Relaxed structures from a DFT study of Ru on Al's site in AlSb (F-43m)

They can include metastable forms and reference structures, such as a clean host or a free molecule. Learned potentials proposed many of the starting structures, and made any amorphous part.

A periodic cell (Al26RuSb27, charge -1), relaxed in r2SCAN+rVV10:
54
Lattice="9.2372 0 -9.2372 0 9.2372 -9.2372 9.2372 9.2372 0" pbc="T T T"
Al 12.32 12.251 -18.4
Sb 17.084 17.111 -17.091
Sb 13.873 13.896 -16.945
Sb 10.874 10.612 -16.825
Al 9.227 6.24 -15.441
Al 9.312 12.255 -15.381
Al 15.404 12.352 -15.404
Al 12.328 15.406 -15.385
Sb 13.853 10.841 -13.858
Sb 16.948 13.891 -13.87
Sb 13.86 16.972 -13.852
Sb 10.799 7.669 -13.818
Sb 7.71 10.781 -13.835
Sb 10.771 13.898 -13.834
Al 9.248 9.227 -12.306
Al 6.169 12.318 -12.299
Al 12.309 12.351 -12.305
Al 15.389 15.402 -12.321
Sb 16.844 10.571 -10.881
Sb 10.75 4.509 -10.75
Sb 7.712 7.68 -10.764
Sb 13.814 7.666 -10.803
Sb 4.634 10.777 -10.76
Sb 10.773 10.795 -10.772
Sb 7.694 13.891 -10.782
Sb 13.846 13.887 -10.758
Sb 10.619 17.112 -10.627
Al 15.405 12.237 -9.301
Ru 9.242 0.29 -9.232
Al 9.237 6.099 -9.236
Al 3.031 6.239 -9.245
Al 15.44 6.24 -9.229
Al 6.169 9.225 -9.225
Al 12.306 9.224 -9.249
Al 9.236 12.35 -9.238
Sb 7.726 4.509 -7.719
Sb 4.655 7.669 -7.674
Sb 10.765 7.678 -7.709
Sb 7.701 10.795 -7.701
Sb 13.839 10.774 -7.709
Sb 10.779 13.887 -7.693
Al 6.202 0.023 -6.196
Al 6.189 6.069 -6.194
Al 9.225 9.224 -6.169
Al 12.303 12.316 -6.172
Al 3.178 9.19 -6.057
Sb 7.672 7.666 -4.659
Sb 4.616 4.592 -4.619
Sb 10.766 10.774 -4.638
Al 6.048 9.184 -3.189
Al 9.171 12.243 -3.081
Al 3.039 0.021 -3.036
Al 3.041 6.069 -3.046
Al 9.249 6.24 -3.036

A periodic cell (Al26RuSb27, charge -1, atomic moments summing to 1.4 μB), relaxed in r2SCAN+rVV10:
54
Lattice="9.2372 0 -9.2372 0 9.2372 -9.2372 9.2372 9.2372 0" pbc="T T T"
Al 12.29 12.316 -18.441
Sb 10.727 10.735 -16.975
Sb 17.034 16.916 -17.025
Sb 13.849 13.866 -16.929
Al 15.458 18.465 -15.451
Al 12.29 9.275 -15.416
Al 9.271 12.321 -15.415
Al 15.382 12.32 -15.385
Sb 10.782 7.699 -13.868
Sb 7.712 10.784 -13.874
Sb 13.847 10.769 -13.862
Sb 10.787 13.867 -13.86
Sb 16.923 13.87 -13.854
Sb 13.855 16.977 -13.856
Al 9.209 3.092 -12.299
Al 6.152 6.178 -12.321
Al 12.32 6.171 -12.312
Al 9.243 9.237 -12.328
Al 15.411 9.279 -12.305
Al 6.15 12.289 -12.321
Al 12.327 12.32 -12.326
Al 9.234 15.381 -12.31
Al 12.256 18.466 -12.257
Sb 10.781 4.629 -10.777
Sb 7.699 7.713 -10.774
Sb 13.876 7.703 -10.782
Sb 4.596 10.781 -10.761
Sb 10.789 10.774 -10.782
Sb 7.689 13.827 -10.786
Sb 13.857 13.871 -10.783
Sb 16.974 10.744 -10.749
Sb 10.678 16.917 -10.685
Al 6.181 3.086 -9.267
Al 9.238 6.162 -9.234
Al 6.144 9.236 -9.23
Al 12.334 9.235 -9.239
Ru 18.465 9.24 -9.245
Al 9.239 12.303 -9.235
Al 6.17 15.384 -9.24
Al 12.303 15.386 -9.227
Sb 7.695 4.628 -7.692
Sb 4.603 7.701 -7.69
Sb 10.777 7.713 -7.695
Sb 7.689 10.774 -7.686
Sb 13.881 10.781 -7.709
Sb 10.791 13.822 -7.682
Al 6.157 6.17 -6.155
Al 12.324 6.174 -6.151
Al 9.245 15.382 -6.164
Al 3.099 3.055 -6.144
Al 9.234 9.237 -6.141
Sb 4.624 4.621 -4.61
Sb 7.691 7.7 -4.603
Sb 10.767 10.787 -4.598

A periodic cell (Al26RuSb27, charge +1), relaxed in r2SCAN+rVV10:
54
Lattice="9.2372 0 -9.2372 0 9.2372 -9.2372 9.2372 9.2372 0" pbc="T T T"
Sb 10.689 10.702 -17.027
Sb 16.955 16.968 -16.956
Sb 13.842 13.837 -16.93
Sb 10.782 7.713 -13.85
Sb 13.855 10.794 -13.857
Sb 10.782 13.838 -13.87
Sb 13.855 16.909 -13.857
Sb 7.701 10.781 -13.838
Sb 16.929 13.841 -13.844
Al 6.173 6.16 -12.3
Al 9.242 9.239 -12.307
Al 15.401 9.239 -12.309
Al 12.309 12.309 -12.313
Sb 10.779 4.641 -10.78
Sb 7.701 7.711 -10.771
Sb 13.849 7.713 -10.779
Sb 4.64 10.781 -10.776
Sb 10.773 10.783 -10.771
Sb 13.866 13.839 -10.783
Sb 7.707 13.857 -10.771
Sb 10.76 16.967 -10.752
Sb 17.016 10.711 -10.692
Al 6.169 3.077 -9.193
Al 3.1 6.154 -9.199
Al 9.236 6.169 -9.238
Al 6.168 9.242 -9.23
Al 12.305 9.237 -9.239
Al 9.236 12.312 -9.235
Ru 9.23 18.393 -9.244
Sb 7.696 4.642 -7.692
Sb 4.631 7.711 -7.689
Sb 10.769 7.707 -7.698
Sb 7.705 10.781 -7.694
Sb 13.835 10.782 -7.699
Sb 10.769 13.855 -7.702
Al 3.08 3.099 -6.155
Al 9.202 3.07 -6.175
Al 12.302 6.156 -6.173
Al 3.071 9.239 -6.168
Al 9.235 9.237 -6.161
Al 6.163 12.31 -6.163
Al 6.141 0.05 -6.141
Al 0.03 6.155 -6.138
Al 6.153 6.166 -6.143
Sb 4.619 4.625 -4.611
Sb 7.695 7.711 -4.619
Sb 10.777 10.782 -4.635
Al 3.098 0.05 -3.094
Al 0.039 3.075 -3.066
Al 6.164 3.097 -3.077
Al 3.087 6.17 -3.085
Al 9.215 6.151 -3.097
Al 3.066 3.072 -0.042
Al 6.14 6.151 -0.03

A periodic cell (Al26RuSb27, charge -3), relaxed in r2SCAN+rVV10:
54
Lattice="9.2372 0 -9.2372 0 9.2372 -9.2372 9.2372 9.2372 0" pbc="T T T"
Al 12.286 12.309 -18.382
Sb 17.153 17.027 -17.129
Sb 10.784 10.709 -16.925
Sb 13.87 13.897 -16.939
Al 15.511 18.451 -15.503
Al 12.316 9.262 -15.402
Al 9.339 12.315 -15.432
Al 15.373 12.336 -15.379
Al 12.347 15.416 -15.384
Sb 10.788 7.669 -13.882
Sb 7.728 10.801 -13.893
Sb 13.862 10.761 -13.865
Sb 10.797 13.894 -13.86
Sb 16.924 13.902 -13.869
Sb 13.863 17.029 -13.867
Al 9.258 9.237 -12.352
Al 12.311 6.147 -12.299
Al 6.164 12.289 -12.319
Al 12.349 12.334 -12.35
Al 18.384 12.317 -12.303
Al 9.297 15.42 -12.261
Al 15.378 15.425 -12.344
Al 12.218 18.452 -12.226
Sb 10.773 4.583 -10.777
Sb 7.705 7.716 -10.783
Sb 13.898 7.672 -10.783
Sb 16.941 10.706 -10.806
Sb 4.588 10.796 -10.759
Sb 10.801 10.781 -10.797
Sb 7.697 13.852 -10.796
Sb 13.853 13.904 -10.794
Sb 10.578 17.03 -10.597
Al 15.436 12.312 -9.351
Al 12.358 9.235 -9.258
Al 12.245 15.425 -9.294
Ru 9.244 0.206 -9.246
Al 9.243 6.145 -9.246
Al 6.136 9.238 -9.231
Al 9.246 12.321 -9.244
Al 6.246 15.427 -9.19
Sb 7.712 4.582 -7.718
Sb 4.596 7.674 -7.706
Sb 10.786 7.711 -7.71
Sb 7.689 10.787 -7.689
Sb 13.905 10.796 -7.733
Sb 10.798 13.846 -7.688
Al 6.184 6.151 -6.191
Al 12.333 12.285 -6.166
Al 9.199 15.417 -6.226
Al 9.233 9.235 -6.142
Sb 4.632 4.614 -4.628
Sb 7.706 7.671 -4.605
Sb 10.759 10.8 -4.599
Al 6.172 9.262 -3.09

A periodic cell (Al26RuSb27, charge -3, atomic moments summing to 1.3 μB), relaxed in r2SCAN+rVV10:
54
Lattice="9.2372 0 -9.2372 0 9.2372 -9.2372 9.2372 9.2372 0" pbc="T T T"
Al 12.307 12.254 -18.403
Al 15.461 15.472 -18.389
Sb 17.076 17.118 -17.08
Sb 13.866 13.869 -16.953
Sb 10.835 10.703 -16.867
Al 18.389 15.471 -15.464
Al 9.306 12.254 -15.395
Al 15.381 12.333 -15.384
Al 12.326 15.366 -15.387
Al 15.434 18.405 -15.434
Sb 10.775 7.668 -13.859
Sb 7.684 10.769 -13.861
Sb 13.853 10.78 -13.856
Sb 16.949 13.872 -13.866
Sb 13.86 16.923 -13.853
Sb 10.761 13.871 -13.844
Al 12.287 6.123 -12.287
Al 9.243 9.231 -12.326
Al 18.398 12.248 -12.311
Al 6.177 12.316 -12.292
Al 12.327 12.334 -12.328
Al 15.392 15.37 -12.32
Al 9.321 15.471 -12.253
Al 12.277 18.404 -12.281
Sb 10.764 4.533 -10.77
Sb 7.707 7.68 -10.768
Sb 13.859 7.671 -10.778
Sb 16.896 10.671 -10.823
Sb 4.607 10.768 -10.786
Sb 10.777 10.788 -10.774
Sb 7.696 13.912 -10.778
Sb 13.846 13.872 -10.759
Sb 10.629 17.116 -10.642
Al 15.407 12.249 -9.315
Al 12.246 15.472 -9.322
Ru 9.253 0.27 -9.224
Al 9.238 6.1 -9.235
Al 6.147 9.229 -9.232
Al 12.329 9.229 -9.239
Al 9.236 12.358 -9.238
Sb 7.705 4.533 -7.706
Sb 4.614 7.669 -7.697
Sb 10.772 7.677 -7.701
Sb 7.698 10.788 -7.698
Sb 13.866 10.774 -7.687
Sb 10.777 13.909 -7.697
Al 6.185 6.122 -6.186
Al 12.3 12.32 -6.177
Al 3.108 9.232 -6.126
Al 9.233 9.229 -6.146
Sb 4.62 4.607 -4.613
Sb 7.695 7.671 -4.616
Sb 10.789 10.773 -4.612
Al 6.129 9.238 -3.108

A periodic cell (Al26RuSb27, charge -2, atomic moments summing to 0.7 μB), relaxed in r2SCAN+rVV10:
54
Lattice="9.2372 0 -9.2372 0 9.2372 -9.2372 9.2372 9.2372 0" pbc="T T T"
Al 12.304 12.276 -18.386
Al 15.448 15.44 -18.437
Sb 17.108 17.046 -17.103
Sb 10.829 10.681 -16.862
Sb 13.866 13.887 -16.932
Al 15.471 18.457 -15.463
Al 9.315 12.281 -15.391
Al 15.381 12.333 -15.383
Al 12.329 15.403 -15.376
Al 18.44 15.436 -15.442
Sb 7.715 10.775 -13.857
Sb 13.85 10.788 -13.853
Sb 16.929 13.886 -13.863
Sb 13.852 16.991 -13.851
Sb 10.785 7.662 -13.843
Sb 10.777 13.887 -13.836
Al 12.287 6.101 -12.284
Al 9.249 9.223 -12.315
Al 6.161 12.29 -12.304
Al 12.323 12.333 -12.319
Al 18.388 12.273 -12.306
Al 9.266 15.438 -12.262
Al 15.376 15.406 -12.324
Al 12.237 18.459 -12.237
Sb 10.756 4.535 -10.758
Sb 7.704 7.686 -10.762
Sb 13.848 7.663 -10.786
Sb 16.886 10.652 -10.831
Sb 4.605 10.775 -10.754
Sb 10.779 10.785 -10.772
Sb 7.685 13.861 -10.783
Sb 13.841 13.887 -10.767
Sb 10.594 17.048 -10.604
Al 15.407 12.268 -9.316
Al 12.255 15.442 -9.26
Ru 9.242 0.235 -9.225
Al 9.234 6.106 -9.232
Al 6.147 9.222 -9.22
Al 12.322 9.219 -9.245
Al 9.232 12.332 -9.23
Sb 7.708 4.536 -7.708
Sb 4.619 7.668 -7.679
Sb 10.764 7.684 -7.701
Sb 7.689 10.781 -7.687
Sb 13.866 10.771 -7.712
Sb 10.785 13.857 -7.68
Al 6.178 6.102 -6.181
Al 12.313 12.288 -6.16
Al 3.115 9.223 -6.107
Al 9.222 9.221 -6.145
Sb 4.615 4.592 -4.613
Sb 7.679 7.663 -4.622
Sb 10.757 10.776 -4.606
Al 6.11 9.222 -3.122

A periodic cell (Al26RuSb27, charge -2, atomic moments summing to 2 μB), relaxed in r2SCAN+rVV10:
54
Lattice="9.2372 0 -9.2372 0 9.2372 -9.2372 9.2372 9.2372 0" pbc="T T T"
Al 12.292 12.285 -18.436
Al 15.415 15.419 -18.427
Sb 10.724 10.727 -16.987
Sb 16.968 16.981 -16.968
Sb 13.848 13.848 -16.946
Al 12.286 9.284 -15.425
Al 9.277 12.285 -15.419
Al 15.379 12.323 -15.379
Al 12.32 15.376 -15.391
Al 18.428 15.419 -15.415
Al 15.407 18.441 -15.404
Sb 10.774 7.7 -13.872
Sb 7.69 10.786 -13.864
Sb 13.853 10.759 -13.858
Sb 10.765 13.849 -13.863
Sb 13.858 16.923 -13.852
Sb 16.945 13.851 -13.848
Al 12.308 6.174 -12.306
Al 9.237 9.239 -12.327
Al 15.422 9.285 -12.288
Al 6.169 12.329 -12.306
Al 12.331 12.323 -12.332
Al 18.436 12.286 -12.294
Al 9.285 15.419 -12.296
Al 15.397 15.379 -12.314
Al 12.306 18.441 -12.303
Sb 10.781 4.601 -10.783
Sb 7.704 7.694 -10.771
Sb 13.872 7.702 -10.774
Sb 4.612 10.786 -10.785
Sb 10.782 10.785 -10.779
Sb 7.7 13.885 -10.774
Sb 13.863 13.851 -10.766
Sb 16.984 10.729 -10.727
Sb 10.742 16.981 -10.743
Al 15.417 12.287 -9.273
Al 12.297 15.419 -9.281
Al 9.238 6.13 -9.235
Al 6.148 9.239 -9.238
Al 12.328 9.237 -9.233
Al 9.238 12.333 -9.236
Ru 9.235 18.453 -9.239
Sb 7.692 4.602 -7.691
Sb 4.604 7.701 -7.699
Sb 10.775 7.689 -7.697
Sb 7.695 10.785 -7.691
Sb 13.864 10.785 -7.686
Sb 10.777 13.883 -7.697
Al 3.074 3.093 -6.162
Al 6.168 6.174 -6.165
Al 9.24 9.238 -6.144
Sb 4.621 4.638 -4.615
Sb 7.7 7.702 -4.601
Sb 10.788 10.785 -4.61

A periodic cell (Al63RuSb64, charge -1), relaxed in r2SCAN+rVV10:
128
Lattice="-12.3163 0 12.3163 0 12.3163 12.3163 -12.3163 12.3163 0" pbc="T T T"
Al -3.023 0.003 3.027
Al -12.322 9.329 3.022
Al -3.051 6.083 3.052
Al -6.137 9.195 3.074
Al -12.254 15.324 3.076
Al -9.118 12.282 3.199
Sb -4.617 4.595 4.616
Sb -7.696 7.675 4.622
Sb -10.754 10.757 4.65
Sb -13.847 13.852 4.631
Al -15.395 9.249 6.149
Al -3.08 9.196 6.133
Al -6.159 0.007 6.159
Al -6.161 6.131 6.157
Al -9.243 9.194 6.182
Al -12.305 12.31 6.165
Al -6.16 12.29 6.158
Al -15.387 15.387 6.166
Al -9.229 15.407 6.182
Sb -7.703 4.595 7.701
Sb -10.782 7.651 7.72
Sb -4.625 7.675 7.692
Sb -13.848 10.768 7.706
Sb -7.708 10.758 7.704
Sb -16.928 13.85 7.71
Sb -10.775 13.859 7.71
Sb -13.854 16.94 7.705
Al -3.201 12.28 9.115
Al -12.318 9.215 9.242
Al -6.185 9.196 9.239
Al -18.486 9.25 9.239
Al -15.388 12.308 9.247
Al -9.242 12.307 9.241
Al -18.471 15.389 9.25
Al -12.312 15.406 9.246
Al -6.176 15.408 9.235
Al -15.389 18.482 9.247
Al -9.293 0.003 9.293
Al -9.267 6.084 9.266
Sb -10.801 4.523 10.799
Sb -13.849 7.669 10.784
Sb -7.721 7.653 10.779
Sb -16.929 10.768 10.787
Sb -10.78 10.76 10.779
Sb -4.651 10.755 10.752
Sb -20.005 13.85 10.787
Sb -13.852 13.859 10.783
Sb -7.709 13.857 10.774
Sb -16.932 16.941 10.783
Sb -10.779 16.959 10.779
Sb -13.861 20.043 10.771
Ru -12.317 0.311 12.321
Al -12.317 6.104 12.318
Al -15.391 9.214 12.316
Al -9.242 9.214 12.316
Al -21.614 9.329 12.311
Al -3.023 9.328 12.32
Al -18.469 12.311 12.329
Al -12.317 12.308 12.317
Al -6.165 12.308 12.305
Al -3.065 15.315 12.256
Al -15.39 15.405 12.323
Al -9.246 15.404 12.31
Al -18.462 18.481 12.335
Al -12.318 18.511 12.316
Al -21.565 15.32 12.377
Sb -13.694 23.274 13.693
Sb -13.833 4.52 13.835
Sb -7.705 10.766 13.848
Sb -4.627 13.847 13.847
Sb -16.908 20.064 13.837
Sb -16.912 7.652 13.853
Sb -10.782 7.67 13.85
Sb -19.985 10.757 13.878
Sb -13.853 10.759 13.853
Sb -16.926 13.859 13.861
Sb -10.783 13.858 13.851
Sb -20.013 16.927 13.863
Sb -7.703 16.937 13.851
Sb -13.855 16.959 13.854
Sb -10.774 20.042 13.86
Sb -22.987 13.69 13.966
Al -12.316 9.213 15.391
Al -6.146 9.25 15.396
Al -15.393 12.306 15.39
Al -9.246 12.306 15.386
Al -18.456 15.409 15.402
Al -12.324 15.404 15.387
Al -6.163 15.385 15.383
Al -21.545 18.471 15.406
Al -15.389 18.516 15.387
Al -9.248 18.48 15.385
Sb -13.854 7.653 16.913
Sb -16.931 10.758 16.925
Sb -10.784 10.765 16.927
Sb -7.708 13.848 16.924
Sb -13.86 13.857 16.924
Sb -23.084 16.931 16.946
Sb -10.783 16.938 16.929
Sb -16.925 16.971 16.926
Sb -20.013 20.033 16.935
Sb -13.838 20.064 16.906
Sb -16.912 23.118 16.914
Sb -19.958 13.888 16.991
Al -9.237 9.249 18.486
Al -12.329 12.307 18.466
Al -15.4 15.408 18.456
Al -9.248 15.386 18.467
Al -24.618 18.482 18.493
Al -18.473 18.496 18.476
Al -12.334 18.48 18.457
Sb -13.881 10.754 19.981
Sb -10.786 13.847 20.001
Sb -16.993 13.888 19.956
Sb -13.859 16.929 20.012
Sb -20.021 16.972 20.026
Sb -16.934 20.032 20.017
Sb -23.112 20.064 20.043
Sb -20.037 23.119 20.037
Al -15.403 18.469 21.547
Al -12.312 9.329 21.61
Al -12.374 15.318 21.562
Al -21.561 18.516 21.563
Sb -13.959 13.68 22.982
Sb -16.936 16.928 23.092
Sb -20.042 20.064 23.114
Sb -23.261 23.277 23.256
Al -18.491 18.48 24.618

A periodic cell (Al63RuSb64, charge +1), relaxed in r2SCAN+rVV10:
128
Lattice="-12.3163 0 12.3163 0 12.3163 12.3163 -12.3163 12.3163 0" pbc="T T T"
Al -3.072 3.07 0.034
Al -6.152 6.16 0.012
Al -9.236 9.236 0.027
Al -3.082 0.023 3.079
Al -6.165 3.092 3.089
Al -0.032 3.069 3.069
Al -9.23 6.164 3.087
Al -3.084 6.17 3.086
Al -12.292 9.238 3.079
Al -9.242 12.29 3.075
Sb -4.62 4.629 4.621
Sb -7.695 7.708 4.62
Sb -10.781 10.78 4.63
Sb -13.862 13.856 4.629
Al -6.157 0.004 6.157
Al -9.228 3.092 6.154
Al -3.086 3.09 6.162
Al -12.308 6.16 6.162
Al -6.157 6.169 6.159
Al -0.007 6.161 6.155
Al -15.395 9.237 6.164
Al -9.235 9.239 6.161
Al -12.322 12.317 6.169
Al -6.157 12.309 6.158
Al -9.246 15.393 6.155
Sb -7.693 4.629 7.697
Sb -10.778 7.705 7.7
Sb -4.618 7.709 7.698
Sb -13.86 10.776 7.704
Sb -7.702 10.782 7.7
Sb -16.934 13.856 7.695
Sb -10.781 13.859 7.702
Sb -13.856 16.941 7.697
Al -9.235 0.023 9.235
Al -12.284 3.071 9.243
Al -6.151 3.088 9.227
Al -15.39 6.157 9.244
Al -9.232 6.168 9.23
Al -3.084 6.163 9.23
Al -18.467 9.236 9.239
Al -12.315 9.242 9.241
Al -6.163 9.239 9.234
Al -0.019 9.235 9.233
Al -15.394 12.322 9.238
Al -9.242 12.321 9.24
Al -3.074 12.289 9.243
Al -12.318 15.401 9.237
Al -6.157 15.393 9.246
Sb -10.775 4.632 10.775
Sb -13.854 7.702 10.777
Sb -7.702 7.704 10.777
Sb -16.928 10.777 10.773
Sb -10.78 10.784 10.779
Sb -4.63 10.778 10.78
Sb -20 13.856 10.77
Sb -13.854 13.862 10.775
Sb -7.703 13.859 10.781
Sb -16.931 16.937 10.774
Sb -10.771 16.934 10.772
Sb -13.852 20.006 10.775
Al -9.245 3.069 12.282
Al -12.316 6.167 12.316
Al -6.161 6.157 12.303
Al -15.39 9.244 12.316
Al -9.241 9.243 12.315
Al -3.079 9.236 12.29
Al -18.464 12.316 12.311
Al -12.314 12.327 12.317
Al -6.17 12.317 12.32
Al -15.393 15.398 12.314
Al -9.237 15.402 12.32
Al -12.316 18.463 12.315
Ru -12.317 24.619 12.313
Sb -23.156 13.788 13.79
Sb -20.027 16.925 13.847
Sb -13.803 23.146 13.801
Sb -13.857 4.634 13.857
Sb -16.929 7.706 13.855
Sb -10.777 7.702 13.854
Sb -20.003 10.779 13.853
Sb -13.851 10.784 13.853
Sb -7.704 10.778 13.858
Sb -16.93 13.856 13.851
Sb -10.775 13.865 13.858
Sb -4.634 13.857 13.863
Sb -13.858 16.933 13.858
Sb -7.698 16.942 13.859
Sb -16.931 20.015 13.856
Sb -10.778 20.003 13.855
Al -9.242 6.156 15.387
Al -18.469 9.239 15.399
Al -12.315 9.244 15.391
Al -6.164 9.235 15.389
Al -15.389 12.322 15.392
Al -9.237 12.324 15.394
Al -18.476 15.392 15.383
Al -12.313 15.402 15.396
Al -15.395 18.471 15.396
Sb -13.853 7.707 16.932
Sb -16.929 10.783 16.93
Sb -10.772 10.779 16.928
Sb -20.02 13.859 16.927
Sb -13.85 13.861 16.932
Sb -7.697 13.858 16.937
Sb -23.099 16.926 16.92
Sb -16.936 16.924 16.932
Sb -10.775 16.942 16.936
Sb -20.013 20.004 16.931
Sb -13.859 20.021 16.931
Sb -16.93 23.081 16.926
Al -15.398 9.24 18.471
Al -9.234 9.239 18.465
Al -12.311 12.318 18.464
Al -15.388 15.394 18.475
Al -18.472 18.466 18.47
Sb -13.85 10.779 20.005
Sb -16.926 13.86 20.023
Sb -10.769 13.857 20
Sb -20.009 16.925 20.008
Sb -13.851 16.926 20.027
Sb -23.078 20.018 20.015
Sb -16.935 20.003 20.013
Sb -20.018 23.083 20.02
Al -21.546 18.469 21.553
Sb -16.921 16.925 23.1
Sb -20.014 20.019 23.093
Sb -23.145 23.144 23.147
Sb -13.793 13.791 23.155

A periodic cell (Al63RuSb64, charge -2, atomic moments summing to 2 μB), relaxed in r2SCAN+rVV10:
128
Lattice="-12.3163 0 12.3163 0 12.3163 12.3163 -12.3163 12.3163 0" pbc="T T T"
Sb -4.621 4.63 4.619
Sb -7.703 7.712 4.614
Sb -10.787 10.78 4.593
Sb -13.864 13.857 4.6
Al -3.07 3.078 6.147
Al -9.254 9.256 6.144
Al -12.322 12.317 6.134
Al -6.158 6.175 6.158
Sb -7.697 4.63 7.695
Sb -10.777 7.698 7.69
Sb -4.615 7.714 7.702
Sb -13.86 10.777 7.688
Sb -7.698 10.779 7.691
Sb -16.938 13.868 7.693
Sb -10.783 13.855 7.689
Sb -13.86 16.945 7.698
Al -6.168 3.078 9.246
Al -9.252 6.151 9.245
Al -12.325 9.23 9.231
Al -15.402 12.315 9.23
Al -9.237 12.319 9.234
Al -12.314 15.402 9.233
Al -15.382 18.496 9.25
Al -6.149 9.258 9.25
Sb -10.776 4.598 10.775
Sb -13.856 7.685 10.777
Sb -7.696 7.698 10.77
Sb -16.944 10.777 10.773
Sb -10.778 10.77 10.773
Sb -4.597 10.779 10.785
Sb -20.032 13.857 10.768
Sb -13.861 13.86 10.772
Sb -7.691 13.851 10.783
Sb -16.934 16.946 10.772
Sb -10.778 16.946 10.777
Sb -13.853 20.043 10.78
Al -12.316 6.13 12.316
Al -15.402 9.23 12.309
Al -9.235 9.23 12.32
Al -18.498 12.317 12.31
Al -12.32 12.314 12.314
Al -6.134 12.317 12.323
Al -15.4 15.402 12.319
Al -9.234 15.401 12.312
Al -18.479 18.473 12.323
Al -12.316 18.5 12.316
Ru -12.316 24.624 12.317
Al -21.581 15.362 12.352
Al -15.372 21.577 12.366
Sb -20.039 10.78 13.846
Sb -23.141 13.808 13.807
Sb -16.943 13.854 13.85
Sb -20.016 16.93 13.842
Sb -13.815 23.139 13.816
Sb -13.857 4.598 13.856
Sb -16.942 7.699 13.857
Sb -10.778 7.686 13.855
Sb -13.86 10.769 13.856
Sb -7.693 10.777 13.854
Sb -10.781 13.862 13.854
Sb -4.6 13.857 13.866
Sb -13.856 16.946 13.855
Sb -7.699 16.944 13.859
Sb -16.946 20.008 13.852
Sb -10.78 20.044 13.852
Al -15.386 6.151 15.382
Al -12.313 9.23 15.399
Al -18.488 9.257 15.38
Al -15.399 12.319 15.397
Al -9.238 12.313 15.395
Al -21.585 12.355 15.363
Al -24.596 15.362 15.367
Al -18.488 15.392 15.396
Al -12.321 15.402 15.4
Al -6.15 15.393 15.387
Al -21.553 18.455 15.395
Al -15.406 18.477 15.402
Al -9.251 18.494 15.382
Al -18.475 21.544 15.401
Al -12.367 21.576 15.371
Al -15.377 24.586 15.379
Sb -13.862 7.697 16.938
Sb -16.942 10.78 16.937
Sb -10.778 10.777 16.941
Sb -20.018 13.844 16.93
Sb -13.85 13.851 16.943
Sb -7.702 13.865 16.933
Sb -23.106 16.93 16.932
Sb -16.935 16.92 16.934
Sb -10.774 16.945 16.934
Sb -20.018 20.001 16.931
Sb -13.856 20.005 16.941
Sb -16.947 23.093 16.944
Al -15.382 9.258 18.485
Al -18.475 12.334 18.475
Al -12.31 12.316 18.5
Al -6.161 12.318 18.472
Al -21.553 15.392 18.46
Al -15.397 15.39 18.487
Al -9.247 15.393 18.484
Al -24.624 18.473 18.47
Al -18.475 18.462 18.474
Al -12.329 18.47 18.476
Al -21.547 21.544 18.475
Al -15.403 21.542 18.47
Sb -13.848 10.78 20.038
Sb -16.931 13.841 20.02
Sb -10.768 13.856 20.034
Sb -20.015 16.92 20.014
Sb -13.844 16.926 20.016
Sb -23.096 20.008 20.004
Sb -16.931 20 20.018
Sb -20.004 23.093 20.003
Al -21.547 18.477 21.544
Al -18.478 21.542 21.546
Al -15.363 12.354 21.587
Al -18.463 15.39 21.553
Al -12.353 15.36 21.582
Al -15.396 18.452 21.553
Al -24.583 21.576 21.577
Al -21.57 24.585 21.572
Sb -13.807 13.807 23.142
Sb -16.934 16.926 23.106
Sb -20.007 20.005 23.094
Sb -23.134 23.139 23.133
Al -15.367 15.36 24.597
Al -18.472 18.47 24.622
Al -21.578 21.577 24.582
